Relaxed structures: CdS

One point defect at a time was put into CdS: S vacancy; Cd vacancy; Li interstitial. The perfect cell has 36 atoms. Its lattice was held, and the atoms relaxed.

A neutral Li interstitial in CdS (P63mc), 36-atom cell, relaxed in PBE (GPAW):
{"group": "R3m", "cell": {"a": 12.566, "c": 20.452}, "sites": [["Cd", "9b", 0.1009, 0.5504, 0.331], ["Cd", "9b", 0.1109, 0.2217, 0.9992], ["Cd", "9b", 0.111, 0.2221, 0.3347], ["Cd", "9b", 0.2186, 0.4373, 0.5035], ["Cd", "9b", 0.2203, 0.4406, 0.1661], ["Cd", "9b", 0.2219, 0.111, 0.1682], ["Li", "3a", 0, 0, 0.7475], ["S", "9b", 0.109, 0.2179, 0.5408], ["S", "9b", 0.1103, 0.2207, 0.8737], ["S", "9b", 0.111, 0.2221, 0.2097], ["S", "9b", 0.2152, 0.1076, 0.7095], ["S", "9b", 0.2189, 0.1095, 0.0426], ["S", "9b", 0.2216, 0.4432, 0.0414]]}
